Relaxed structures from a DFT study of interstitial Al in BN (P63/mmc)

They can include metastable forms and reference structures, such as a clean host or a free molecule. Learned potentials proposed many of the starting structures, and made any amorphous part.

A periodic cell (AlB48N48, charge +3), relaxed in HSE06:
97
Lattice="3.7508 -6.4965 6.5286 -7.5016 0 6.5286 -5.001 -8.662 0" pbc="T T T"
Al -5.002 -8.663 0.011
N -6.233 -7.955 1.526
N -3.769 -7.956 1.531
N 0.001 -1.424 1.53
B -2.468 -7.207 1.582
N -2.501 -5.781 1.622
B -1.243 -5.061 1.618
N -1.247 -3.612 1.623
B 0.002 -2.924 1.582
N -5.001 -5.768 1.743
B -3.74 -5.046 1.692
N -3.748 -3.613 1.693
B -2.503 -2.906 1.694
N -2.51 -1.452 1.75
B -3.699 -9.416 1.752
B -5 -7.167 1.752
B -1.298 -0.753 1.752
N 1.239 -5.045 4.806
B -3.76 -12.253 4.865
N -5.002 -11.546 4.871
N -2.5 -11.549 4.926
B -7.496 -10.111 4.903
B -5.001 -10.103 4.884
B -2.502 -10.097 4.917
N -8.754 -9.383 4.92
N -6.252 -9.383 4.861
N -3.751 -9.383 4.871
N -1.251 -9.382 4.939
B -8.735 -7.943 4.854
B -6.249 -7.94 4.874
B -3.75 -7.938 4.893
B -1.26 -7.94 4.927
N -7.5 -7.218 4.852
N -5.001 -7.219 4.862
N -2.502 -7.218 4.903
N 0.001 -7.217 4.932
B -7.5 -5.774 4.851
B -4.998 -5.775 4.887
B -2.505 -5.775 4.906
B -0.022 -5.776 4.87
N -6.251 -5.053 4.868
N -3.752 -5.052 4.908
N -1.254 -5.053 4.888
B -6.24 -3.623 4.864
B -3.744 -3.614 4.921
B -1.253 -3.609 4.89
N -5.002 -2.885 4.932
N -2.5 -2.887 4.912
B -4.971 -1.461 4.969
B -3.782 -13.699 8.107
N -3.75 -12.276 8.142
N -8.752 -7.943 8.145
B -7.492 -7.219 8.146
N -7.501 -5.777 8.136
N -6.254 -3.611 8.149
N -6.252 -12.274 8.158
B -7.5 -11.551 8.181
B -5.009 -11.547 8.151
B -2.512 -11.538 8.21
N -7.5 -10.108 8.184
N -5.001 -10.109 8.162
N -2.502 -10.107 8.204
B -8.731 -9.384 8.206
B -6.248 -9.385 8.165
B -3.755 -9.385 8.183
B -1.253 -9.387 8.223
N -6.252 -7.943 8.167
N -3.752 -7.942 8.206
N -1.252 -7.944 8.22
B -5.003 -7.223 8.176
B -2.504 -7.221 8.195
B -0.019 -7.218 8.221
N -5.001 -5.778 8.197
N -2.501 -5.778 8.207
N 0.001 -5.777 8.154
B -6.25 -5.064 8.155
B -3.751 -5.057 8.184
B -1.257 -5.049 8.167
N -3.75 -3.615 8.2
B -4.994 -2.909 8.21
N -9.99 -10.116 8.272
B -7.456 -14.408 11.328
N -6.243 -13.709 11.328
N -3.752 -9.392 11.333
B -3.753 -7.994 11.328
B -5.052 -5.745 11.33
B -6.25 -12.255 11.383
N -5.004 -11.547 11.382
B -5.014 -10.114 11.385
B -8.755 -12.235 11.497
N -7.505 -11.549 11.455
B -7.511 -10.099 11.459
N -6.253 -9.38 11.456
B -6.284 -7.954 11.496
N -4.984 -7.206 11.55
N -8.753 -13.734 11.551
N -2.52 -7.206 11.554

A periodic cell (AlB48N48, charge +2, net moment 1 μB), relaxed in HSE06:
97
Lattice="3.7508 -6.4965 6.5286 -7.5016 0 6.5286 -5.001 -8.662 0" pbc="T T T"
Al -5 -8.662 0.008
N -2.501 -5.781 1.715
B -1.247 -5.059 1.67
B -3.744 -5.05 1.746
N -3.75 -3.614 1.696
N -1.249 -3.611 1.704
B -2.503 -2.9 1.737
B 0.001 -2.913 1.739
N -6.244 -7.949 1.837
B -2.48 -7.212 1.754
N -5.002 -5.769 1.817
N -2.508 -1.452 1.806
N 0.001 -1.438 1.838
B -3.713 -9.408 1.94
N -3.759 -7.948 1.85
B -5.001 -7.181 1.946
B -1.285 -0.746 1.94
N 1.241 -5.047 4.746
B -8.743 -7.94 4.841
B -0.014 -5.775 4.837
B -6.246 -3.616 4.831
B -4.982 -1.455 4.815
B -3.757 -12.261 4.85
N -2.5 -11.551 4.877
N -5.002 -11.549 4.923
B -7.501 -10.108 4.934
B -2.5 -10.102 4.934
N -8.755 -9.382 4.876
N -1.25 -9.384 4.928
B -1.255 -7.941 4.923
N -7.503 -7.216 4.908
N 0 -7.218 4.857
B -7.502 -5.772 4.888
B -5.001 -5.773 4.948
B -2.503 -5.774 4.949
N -6.252 -5.05 4.905
N -1.252 -5.053 4.915
B -3.748 -3.611 4.927
B -1.253 -3.61 4.931
N -5.003 -2.884 4.868
N -2.502 -2.886 4.943
B -5.002 -10.106 4.962
N -6.253 -9.383 4.951
N -3.75 -9.384 4.955
B -6.253 -7.939 4.957
B -3.75 -7.939 4.974
N -5.002 -7.218 4.96
N -2.501 -7.218 4.955
N -3.752 -5.051 4.952
N -6.251 -12.275 8.132
B -7.499 -11.551 8.143
B -5.005 -11.549 8.148
N -5.001 -10.109 8.122
B -6.25 -9.387 8.126
B -3.752 -9.388 8.126
N -6.252 -7.943 8.118
N -3.751 -7.943 8.114
B -5.002 -7.222 8.099
B -2.501 -7.222 8.117
N -7.503 -5.777 8.146
N -5.003 -5.776 8.119
N -2.5 -5.778 8.124
B -6.253 -5.058 8.14
B -3.751 -5.055 8.112
B -1.252 -5.053 8.14
N -3.751 -12.277 8.207
B -2.508 -11.544 8.244
N -7.502 -10.108 8.159
N -2.5 -10.11 8.17
B -8.739 -9.385 8.237
B -1.251 -9.388 8.187
N -8.753 -7.942 8.217
N -1.25 -7.944 8.166
B -7.497 -7.22 8.151
B -0.01 -7.221 8.233
N 0.002 -5.778 8.199
N -6.253 -3.609 8.197
N -3.751 -3.612 8.151
B -4.995 -2.9 8.224
B -3.77 -13.706 8.261
N -9.993 -10.114 8.328
B -7.468 -14.415 11.134
B -3.752 -7.978 11.129
B -5.039 -5.753 11.134
N -8.753 -13.722 11.236
N -4.995 -7.213 11.223
N -2.508 -7.212 11.239
N -6.245 -13.709 11.267
B -6.25 -12.26 11.337
B -8.754 -12.247 11.335
B -5.008 -10.111 11.329
N -3.751 -9.39 11.259
B -6.274 -7.949 11.32
N -7.504 -11.549 11.37
N -5.003 -11.547 11.378
B -7.506 -10.102 11.404
N -6.252 -9.38 11.36

A periodic cell (AlB48N48, charge +1), relaxed in HSE06:
97
Lattice="3.7508 -6.4965 6.5286 -7.5016 0 6.5286 -5.001 -8.662 0" pbc="T T T"
B -1.25 -5.054 1.706
N -3.747 -3.612 1.699
N -2.501 -5.778 1.777
B -3.747 -5.052 1.787
N -1.248 -3.608 1.769
B -2.5 -2.891 1.777
B -2.492 -7.215 1.864
N -5.001 -5.772 1.883
B 0.001 -2.898 1.851
N -2.501 -1.444 1.863
B -3.728 -9.397 2.078
N -6.26 -7.936 2.081
N -3.747 -7.938 2.083
B -5.002 -7.193 2.096
N 0 -1.451 2.082
B -1.273 -0.734 2.091
N 1.248 -5.052 4.676
B -4.991 -1.448 4.693
B -3.749 -12.271 4.829
N -2.496 -11.554 4.833
N -8.757 -9.382 4.844
B -8.753 -7.939 4.827
N 0.004 -7.218 4.791
B -0.004 -5.775 4.796
B -6.252 -3.608 4.781
N -5.004 -2.882 4.802
B -2.497 -10.109 4.941
N -1.248 -9.383 4.909
B -1.249 -7.938 4.91
B -7.508 -5.771 4.902
N -1.247 -5.054 4.92
N -6.259 -5.045 4.914
B -3.752 -3.607 4.915
N -4.995 -11.555 4.965
B -7.506 -10.107 4.957
B -4.999 -10.11 5.021
N -6.254 -9.386 5.027
N -3.746 -9.386 5.021
B -6.258 -7.94 5.019
B -3.753 -7.938 5.03
N -7.51 -7.215 4.955
N -5.007 -7.212 5.03
N -2.499 -7.218 4.987
B -5.006 -5.766 4.98
B -2.5 -5.774 4.966
N -3.752 -5.049 4.965
B -1.249 -3.611 4.955
N -2.501 -2.888 4.957
Al 3.73 -6.509 6.526
N -3.748 -7.941 8.023
B -5.003 -7.216 8.023
B -2.493 -7.219 8.036
N -5.003 -5.769 8.032
N -2.495 -5.773 8.029
B -3.749 -5.047 8.035
N -6.251 -12.268 8.1
B -7.503 -11.545 8.1
B -5.001 -11.546 8.14
N -7.508 -10.102 8.131
N -5 -10.104 8.087
N -2.494 -10.111 8.139
B -6.254 -9.383 8.084
B -3.746 -9.387 8.073
N -6.255 -7.939 8.062
N -1.239 -7.94 8.102
B -7.504 -7.217 8.138
N -7.506 -5.772 8.142
B -6.255 -5.049 8.113
B -1.246 -5.048 8.101
N -3.756 -3.603 8.09
B -8.751 -9.381 8.249
B -1.244 -9.385 8.153
B 0.003 -7.216 8.234
N 0.006 -5.773 8.218
N -6.255 -3.604 8.222
B -5.002 -2.887 8.223
N -3.751 -12.272 8.254
B -2.501 -11.548 8.27
N -8.757 -7.938 8.253
B -3.761 -13.706 8.368
N -10.002 -10.106 8.373
B -7.479 -14.423 10.976
N -8.752 -13.707 10.98
B -3.751 -7.964 10.953
N -5.007 -7.218 10.958
N -2.493 -7.221 10.98
B -5.025 -5.758 10.968
N -6.251 -13.713 11.203
B -8.753 -12.259 11.208
N -3.752 -9.384 11.165
B -6.263 -7.943 11.177
B -6.252 -12.266 11.283
N -7.503 -11.549 11.29
B -7.505 -10.103 11.346
B -5.006 -10.104 11.262
N -6.253 -9.38 11.269
N -5.006 -11.544 11.356

A periodic cell (AlB48N48, net moment 1 μB), relaxed in HSE06:
97
Lattice="3.7508 -6.4965 6.5286 -7.5016 0 6.5286 -5.001 -8.662 0" pbc="T T T"
N -6.229 -7.908 1.527
N -4.979 -5.746 1.523
B -4.978 -7.19 1.578
N -2.476 -1.41 1.65
B -1.224 -0.689 1.64
B -3.723 -9.354 1.694
N -3.728 -7.91 1.682
B -2.473 -7.194 1.719
N -2.479 -5.749 1.743
B -3.729 -5.026 1.653
N -3.732 -3.582 1.656
B -2.477 -2.857 1.698
B 0.028 -2.858 1.731
N 0.026 -1.411 1.706
B -1.223 -5.025 1.756
N -1.226 -3.579 1.759
N -5 -11.532 4.738
B -3.743 -12.255 4.758
N -2.489 -11.529 4.779
B -5.002 -10.087 4.769
B -2.497 -10.084 4.796
N -6.255 -9.37 4.834
N -3.75 -9.362 4.768
B -3.757 -7.918 4.836
N -2.504 -7.198 4.836
B -2.505 -5.755 4.843
B 0 -5.755 4.808
N -1.252 -5.034 4.793
N 1.256 -5.037 4.786
B -1.254 -3.591 4.771
N -2.507 -2.871 4.822
B -7.506 -10.09 4.869
N -1.25 -9.363 4.88
B -1.252 -7.918 4.861
N -5.007 -7.199 4.941
N -0.003 -7.194 4.885
N -3.755 -5.035 4.923
B -3.755 -3.593 4.927
N -8.755 -9.371 4.967
B -6.253 -7.936 5.001
B -5.003 -5.756 5.041
N -5.002 -2.871 5.036
B -5.003 -1.427 5.008
B -8.747 -7.938 5.123
N -9.999 -7.201 5.135
N -7.494 -7.243 5.225
N -6.242 -5.035 5.244
B -6.245 -3.584 5.213
B -7.498 -5.795 5.291
N -7.489 -2.849 5.277
N -8.762 -5.043 5.473
N -3.709 -12.251 7.603
B -4.978 -11.523 7.586
N -4.977 -10.061 7.631
N -6.227 -12.246 7.765
B -2.464 -11.528 7.827
B -3.722 -9.347 7.82
B -3.718 -13.686 7.865
B -7.473 -11.519 7.949
N -2.476 -10.082 7.893
B -6.223 -9.352 7.903
B -1.218 -5.028 7.917
N -7.469 -10.077 8.005
N -3.721 -7.917 8.009
N 0.034 -5.745 7.954
B -1.225 -9.358 8.066
N -6.216 -7.923 8.11
N -1.224 -7.914 8.086
B -4.969 -7.194 8.106
B -2.471 -7.191 8.056
B 0.028 -7.189 8.087
N -2.465 -5.744 8.055
B -3.717 -5.027 8.118
N -3.713 -3.582 8.108
N -9.971 -10.079 8.2
B -8.72 -9.357 8.155
N -8.72 -7.916 8.231
B -7.466 -7.196 8.217
N -4.965 -5.752 8.197
B -4.967 -2.861 8.193
N -7.47 -5.752 8.289
B -6.218 -5.028 8.252
N -6.219 -3.582 8.254
Al -4.536 -11.303 9.93
N -8.745 -13.694 11.441
B -8.744 -12.25 11.432
B -4.996 -5.76 11.405
B -7.499 -14.418 11.541
B -6.259 -7.916 11.545
N -5 -7.199 11.511
N -7.494 -11.528 11.59
B -7.506 -10.073 11.576
B -3.748 -7.919 11.625
N -2.498 -7.196 11.551
B -5.018 -10.07 11.748
N -6.278 -9.341 11.707
B -6.268 -12.264 11.792

A periodic cell (AlB48N48, charge -1), relaxed in HSE06:
97
Lattice="3.7508 -6.4965 6.5286 -7.5016 0 6.5286 -5.001 -8.662 0" pbc="T T T"
B -2.5 -7.262 1.615
N -2.509 -5.816 1.601
B -1.259 -5.089 1.579
N -1.257 -3.638 1.601
B -0.002 -2.925 1.623
B -3.746 -9.424 1.696
N -3.739 -7.983 1.738
B -3.759 -5.093 1.702
N -3.752 -3.64 1.712
B -2.502 -2.912 1.71
N -4.998 -5.816 1.841
N 0.009 -1.489 1.75
B -4.986 -7.271 1.941
N -2.499 -1.465 1.859
B -1.222 -0.751 1.956
N -6.183 -8.004 2.189
N -0.005 -7.306 4.36
N 1.285 -5.06 4.424
N -1.294 -5.055 4.493
B -3.727 -12.294 4.618
B -1.236 -7.979 4.6
N -2.482 -11.571 4.733
N -1.239 -9.419 4.744
N -2.485 -7.24 4.747
B -2.501 -5.784 4.688
B -0.031 -5.84 4.702
B -1.258 -3.643 4.695
N -4.988 -11.586 4.763
B -2.486 -10.132 4.797
B -4.985 -10.142 4.899
N -3.736 -9.412 4.881
B -3.726 -7.96 4.892
N -3.749 -5.069 4.871
B -3.741 -3.628 4.907
N -2.493 -2.904 4.873
B -7.487 -10.128 4.979
N -8.74 -9.404 5.024
N -6.232 -9.415 5.002
B -8.733 -7.957 5.023
B -6.229 -7.964 5.001
N -7.482 -7.239 5.045
N -4.977 -7.239 4.995
B -7.486 -5.795 5.008
B -4.988 -5.794 4.97
N -6.237 -5.066 5.01
B -6.244 -3.623 4.976
N -4.993 -2.903 4.975
B -4.993 -1.46 4.985
Al 0.711 -5.583 6.55
N -10.001 -10.152 8.126
N -7.498 -10.156 8.139
B -8.75 -9.429 8.106
N -8.753 -7.987 8.075
N -6.249 -7.985 8.076
B -7.503 -7.259 8.083
B -5.002 -7.261 8.102
N -7.511 -5.814 8.051
N -5.003 -5.816 8.081
B -6.26 -5.096 8.071
N -3.746 -3.656 8.141
N -6.253 -3.649 8.078
B -4.999 -2.932 8.108
B -7.491 -11.6 8.2
B -6.249 -9.427 8.153
N -3.753 -7.981 8.182
B -3.752 -5.1 8.168
N -6.242 -12.319 8.349
N -5.001 -10.14 8.268
N -2.499 -10.138 8.323
B -3.749 -9.423 8.258
B -1.254 -9.42 8.307
B -2.506 -7.262 8.292
N -2.509 -5.821 8.308
B -3.693 -13.732 8.4
B -4.982 -11.579 8.438
N -1.259 -7.982 8.38
B -2.504 -11.579 8.461
B -0.018 -7.257 8.515
B -1.262 -5.105 8.47
N -3.742 -12.254 8.641
N -0.026 -5.825 8.669
B -6.263 -7.976 11.11
B -4.976 -5.78 11.112
N -5.004 -7.231 11.225
N -8.728 -13.732 11.279
B -8.735 -12.29 11.316
B -7.489 -10.131 11.325
N -6.237 -9.411 11.297
B -7.487 -14.45 11.429
N -7.488 -11.571 11.414
B -4.993 -10.126 11.431
B -3.752 -7.95 11.39
N -6.238 -13.732 11.529
B -6.238 -12.289 11.496
N -4.989 -11.567 11.522
N -3.746 -9.394 11.454
N -2.496 -7.232 11.464

A periodic cell (AlB48N48, charge -2, net moment 1 μB), relaxed in HSE06:
97
Lattice="3.7508 -6.4965 6.5286 -7.5016 0 6.5286 -5.001 -8.662 0" pbc="T T T"
N -5.008 -5.787 1.507
B -3.776 -5.043 1.488
B -2.55 -2.879 1.529
N -6.264 -7.947 1.637
N -3.757 -7.926 1.643
B -5.012 -7.224 1.616
B -2.509 -7.195 1.639
N -2.518 -5.751 1.587
B -1.266 -5.029 1.62
N -1.286 -3.589 1.608
B -0.023 -2.865 1.631
N -2.539 -1.439 1.563
N -0.02 -1.427 1.642
B -1.274 -0.722 1.626
B -3.764 -9.369 1.671
B -6.254 -3.586 4.545
B -2.483 -10.093 4.699
N -3.697 -9.368 4.683
N -1.216 -9.38 4.726
N -2.472 -7.206 4.74
B -3.745 -12.27 4.833
N -2.477 -11.553 4.767
B -3.72 -7.951 4.781
B -1.233 -7.935 4.77
B -2.483 -5.762 4.803
B 0.015 -5.771 4.847
N 1.271 -5.061 4.84
N -3.729 -5.046 4.834
N -1.227 -5.049 4.829
N -4.965 -11.564 4.945
N -4.967 -7.226 4.948
N 0.017 -7.216 4.864
B -4.991 -5.777 4.903
N -6.23 -5.07 4.908
B -3.728 -3.59 4.933
B -1.202 -3.592 4.926
N -4.962 -2.878 4.948
N -8.718 -9.381 5.032
B -6.216 -7.964 5.049
B -8.72 -7.946 5.005
N -7.476 -7.225 5.01
B -7.458 -5.778 4.967
N -2.464 -2.883 5.004
B -4.963 -1.462 5.013
B -7.441 -10.095 5.073
N -7.525 -2.866 5.12
N -6.211 -9.381 5.178
B -4.851 -10.089 5.423
B -4.194 -10.014 7.071
N -2.607 -10.179 7.544
B -1.34 -9.392 7.764
B -2.508 -11.596 7.914
N -0.062 -10.096 7.925
N -6.259 -12.247 8.024
N -1.312 -7.945 7.953
B -0.046 -7.223 8.043
B -1.259 -5.018 8.027
B -3.765 -13.727 8.146
N -3.741 -12.302 8.132
B -7.498 -11.514 8.115
B -4.994 -11.536 8.066
N -0.024 -5.779 8.089
N -2.508 -5.715 8.05
B -3.759 -5.001 8.123
N -3.757 -3.561 8.128
N -10.007 -10.074 8.175
N -7.498 -10.067 8.22
B -8.754 -9.351 8.201
N -8.752 -7.906 8.205
B -7.492 -7.187 8.246
B -2.531 -7.15 8.181
N -7.511 -5.742 8.195
N -5.009 -5.717 8.194
B -6.26 -5.011 8.172
N -6.268 -3.573 8.171
B -5.014 -2.852 8.153
B -6.246 -9.345 8.332
N -5.001 -10.111 8.426
N -6.237 -7.899 8.364
B -4.973 -7.155 8.388
N -3.719 -7.787 8.586
Al -3.389 -9.491 9.243
N -8.732 -13.72 11.427
B -8.738 -12.273 11.353
B -6.225 -12.275 11.443
N -7.48 -11.555 11.374
B -7.486 -10.107 11.378
B -7.481 -14.448 11.482
N -6.231 -13.72 11.471
N -4.981 -11.549 11.497
N -6.251 -9.382 11.525
B -6.243 -7.937 11.505
B -4.989 -5.774 11.453
B -4.994 -10.099 11.596
B -3.749 -7.936 11.635
N -5 -7.207 11.584
N -2.482 -7.224 11.554

A periodic cell (AlB48N48, charge -3), relaxed in HSE06:
97
Lattice="3.7508 -6.4965 6.5286 -7.5016 0 6.5286 -5.001 -8.662 0" pbc="T T T"
Al -5.222 -8.519 0.276
N -3.752 -3.607 1.743
B -1.251 -5.053 1.816
N -2.499 -5.778 1.903
N -4.988 -5.745 1.899
B -3.757 -5.042 1.868
N -1.245 -3.61 1.901
B -2.509 -2.886 1.861
N -2.513 -1.469 1.882
B -3.856 -9.322 1.981
N -6.222 -7.955 2.047
B -4.912 -7.229 1.969
B -1.191 -0.789 1.96
B -2.498 -7.215 2.094
B 0.001 -2.891 2.097
N -5.007 -10.166 2.655
N -3.698 -7.902 2.658
B -4.992 -10.13 4.383
B -3.726 -7.939 4.392
N -3.736 -9.394 4.735
B -3.755 -12.297 4.844
N -5.002 -11.578 4.823
N -2.494 -11.561 4.807
B -2.525 -10.102 4.812
N -6.266 -9.379 4.783
N -1.245 -9.382 4.839
B -8.757 -7.931 4.824
B -6.244 -7.946 4.835
N -5.011 -7.211 4.791
N -2.473 -7.205 4.838
B -6.258 -3.611 4.809
N -5.013 -2.878 4.845
B -5.021 -1.43 4.782
B -7.497 -10.089 4.858
N -8.773 -9.374 4.868
B -1.239 -7.931 4.87
N -7.512 -7.211 4.919
N 0.02 -7.222 4.867
B -7.508 -5.773 4.881
B -5.004 -5.793 4.874
B -2.489 -5.783 4.922
B 0.026 -5.768 4.906
N 1.256 -5.062 4.879
N -6.26 -5.048 4.908
N -3.752 -5.049 4.908
B -3.752 -3.606 4.902
B -1.237 -3.61 4.918
N -2.507 -2.882 4.906
N -1.243 -5.054 4.975
N -5.001 -10.112 8.044
B -6.259 -9.387 8.045
B -3.748 -9.386 8.023
N -6.266 -7.94 8.043
N -3.751 -7.939 8
B -5.007 -7.214 8.031
B -2.496 -7.221 8.022
N -5.007 -5.766 8.046
N -2.492 -5.773 8.034
N -6.243 -12.275 8.071
B -4.981 -11.56 8.085
B -7.504 -11.547 8.075
N -7.518 -10.102 8.101
N -2.496 -10.108 8.109
B -1.246 -9.385 8.149
N -1.243 -7.942 8.1
B -1.228 -5.062 8.083
B -3.752 -5.043 8.076
N -3.762 -3.593 8.09
N -3.731 -12.286 8.196
B -2.475 -11.554 8.239
B -7.516 -7.22 8.178
B 0.022 -7.237 8.229
N -7.504 -5.773 8.225
N 0.025 -5.785 8.185
B -6.252 -5.041 8.191
B -5.015 -2.854 8.249
B -3.707 -13.739 8.299
N -10.041 -10.083 8.311
B -8.789 -9.388 8.25
N -8.77 -7.935 8.324
N -6.265 -3.597 8.326
N -8.731 -13.683 10.941
N -5.018 -7.255 10.955
B -7.508 -14.402 11.058
B -3.781 -7.952 11.055
N -2.519 -7.207 11.13
N -6.245 -13.705 11.202
B -8.754 -12.276 11.162
N -7.498 -11.541 11.236
N -6.253 -9.392 11.243
N -3.752 -9.396 11.19
B -6.239 -7.941 11.186
B -6.259 -12.264 11.258
N -5.007 -11.546 11.344
B -7.509 -10.101 11.3
B -5.007 -10.106 11.256
B -4.933 -5.813 11.518

A periodic cell (AlB48N48, charge -1, net moment 2 μB), relaxed in HSE06:
97
Lattice="3.7508 -6.4965 6.5286 -7.5016 0 6.5286 -5.001 -8.662 0" pbc="T T T"
B -2.507 -7.264 1.636
N -2.512 -5.819 1.627
B -1.26 -5.093 1.588
N -1.26 -3.646 1.624
B -0.006 -2.928 1.627
B -3.755 -9.427 1.694
N -3.753 -7.984 1.745
B -3.763 -5.099 1.719
N -3.754 -3.651 1.72
B -2.506 -2.919 1.729
N -0.001 -1.488 1.74
B -5.001 -7.271 1.928
N -5.01 -5.822 1.853
N -2.502 -1.479 1.878
B -1.24 -0.76 1.933
N -6.226 -7.996 2.143
N 1.254 -5.048 4.356
N -0.002 -7.278 4.497
B -3.747 -12.28 4.59
B -0.01 -5.808 4.631
N -1.278 -5.063 4.64
N -5.005 -11.565 4.736
N -2.489 -11.568 4.707
B -1.239 -7.969 4.695
B -2.493 -10.133 4.803
N -1.245 -9.412 4.785
N -2.492 -7.24 4.82
B -2.501 -5.79 4.793
B -1.258 -3.631 4.757
B -4.997 -10.131 4.887
N -3.743 -9.408 4.886
B -3.738 -7.962 4.922
N -3.751 -5.072 4.925
B -3.748 -3.629 4.943
N -2.499 -2.906 4.917
B -7.498 -10.126 4.993
N -8.75 -9.407 5.03
N -6.244 -9.409 5.007
B -8.745 -7.96 5.025
B -6.243 -7.963 5.026
N -4.989 -7.241 5.01
B -7.497 -5.796 5.026
B -4.995 -5.797 5
N -6.245 -5.074 5.024
B -6.249 -3.632 4.965
N -4.999 -2.908 4.97
B -5.004 -1.462 4.967
N -7.493 -7.239 5.064
Al 1.231 -5.443 6.385
N -10.006 -10.15 8.131
N -7.501 -10.153 8.15
B -8.754 -9.43 8.12
N -8.758 -7.987 8.1
N -6.253 -7.984 8.083
N -3.748 -7.982 8.145
B -7.506 -7.261 8.083
B -5.001 -7.261 8.1
N -7.512 -5.817 8.062
N -5.003 -5.817 8.067
B -6.258 -5.095 8.074
B -3.751 -5.1 8.148
N -3.747 -3.655 8.133
N -6.255 -3.647 8.074
B -5.001 -2.932 8.106
B -7.494 -11.598 8.203
B -6.25 -9.427 8.158
B -3.751 -9.422 8.241
B -2.502 -7.258 8.238
N -5.002 -10.143 8.263
N -2.502 -10.141 8.312
B -1.252 -9.423 8.285
N -1.255 -7.983 8.322
N -2.501 -5.816 8.253
N -6.247 -12.318 8.353
B -4.997 -11.579 8.449
B -1.254 -5.105 8.444
B -3.754 -13.729 8.51
B -2.508 -11.579 8.473
B -0.014 -7.256 8.483
N -3.753 -12.258 8.674
N -0.03 -5.83 8.678
B -6.244 -7.987 11.093
N -4.985 -7.282 11.056
N -8.718 -13.728 11.215
B -4.985 -5.81 11.196
B -8.737 -12.297 11.277
B -7.497 -10.132 11.337
N -6.245 -9.419 11.289
B -3.751 -7.972 11.279
B -7.493 -14.451 11.377
N -7.495 -11.571 11.402
B -4.997 -10.134 11.409
N -3.747 -9.414 11.404
N -2.499 -7.239 11.405
N -6.244 -13.735 11.519
B -6.248 -12.294 11.492
N -4.999 -11.572 11.531

A periodic cell (AlB48N48, charge +3), relaxed in DD-RSH-CAM:
97
Lattice="3.7508 -6.4965 6.5286 -7.5016 0 6.5286 -5.001 -8.662 0" pbc="T T T"
Al -5.002 -8.663 0.011
N -6.231 -7.956 1.519
N -3.77 -7.957 1.522
N 0.001 -1.422 1.522
B -2.467 -7.206 1.579
N -2.501 -5.782 1.62
B -1.243 -5.062 1.621
N -1.246 -3.612 1.622
B 0.002 -2.925 1.58
B -3.698 -9.417 1.741
B -5 -7.166 1.742
N -5.001 -5.769 1.73
B -3.74 -5.046 1.685
N -3.748 -3.613 1.687
B -2.502 -2.906 1.687
N -2.51 -1.452 1.736
B -1.299 -0.753 1.743
N 1.239 -5.046 4.819
B -3.76 -12.253 4.871
N -5.002 -11.546 4.874
N -2.5 -11.549 4.925
B -7.496 -10.112 4.9
B -5.001 -10.103 4.886
B -2.502 -10.097 4.914
N -8.754 -9.384 4.918
N -6.252 -9.383 4.861
N -3.751 -9.383 4.871
N -1.252 -9.382 4.933
B -8.734 -7.943 4.86
B -6.248 -7.94 4.876
B -3.75 -7.938 4.892
B -1.26 -7.94 4.924
N -7.5 -7.218 4.856
N -5.001 -7.219 4.861
N -2.502 -7.218 4.901
N 0 -7.217 4.932
B -7.501 -5.774 4.856
B -4.998 -5.775 4.884
B -2.505 -5.775 4.903
B -0.022 -5.776 4.875
N -6.251 -5.053 4.869
N -3.752 -5.052 4.903
N -1.254 -5.053 4.889
B -6.241 -3.623 4.867
B -3.743 -3.614 4.915
B -1.252 -3.609 4.891
N -5.002 -2.885 4.929
N -2.5 -2.887 4.907
B -4.97 -1.462 4.969
B -3.783 -13.699 8.107
N -3.75 -12.276 8.145
N -8.752 -7.942 8.144
B -7.492 -7.218 8.15
N -7.501 -5.777 8.142
N -6.253 -12.273 8.164
B -7.5 -11.551 8.181
B -5.009 -11.547 8.157
B -2.512 -11.537 8.207
N -7.5 -10.108 8.183
N -5.001 -10.109 8.168
N -2.503 -10.107 8.204
B -8.731 -9.384 8.2
B -6.248 -9.386 8.168
B -3.756 -9.385 8.186
B -1.253 -9.388 8.218
N -6.252 -7.943 8.17
N -3.752 -7.941 8.208
N -1.252 -7.944 8.216
B -5.004 -7.223 8.177
B -2.504 -7.221 8.194
B -0.019 -7.218 8.215
N -5 -5.778 8.198
N -2.501 -5.778 8.208
N 0.001 -5.777 8.156
B -6.249 -5.064 8.159
B -3.751 -5.057 8.184
B -1.258 -5.049 8.171
N -6.254 -3.612 8.15
N -3.751 -3.614 8.197
B -4.994 -2.909 8.204
N -9.991 -10.116 8.258
B -7.455 -14.407 11.337
N -6.244 -13.709 11.341
N -3.752 -9.391 11.346
B -3.753 -7.995 11.337
B -5.053 -5.744 11.338
B -6.249 -12.255 11.39
N -5.005 -11.547 11.389
B -5.014 -10.114 11.392
B -8.755 -12.234 11.498
N -7.505 -11.549 11.456
B -7.512 -10.099 11.456
N -6.253 -9.38 11.457
B -6.286 -7.955 11.498
N -8.754 -13.736 11.558
N -4.983 -7.205 11.557
N -2.521 -7.205 11.56
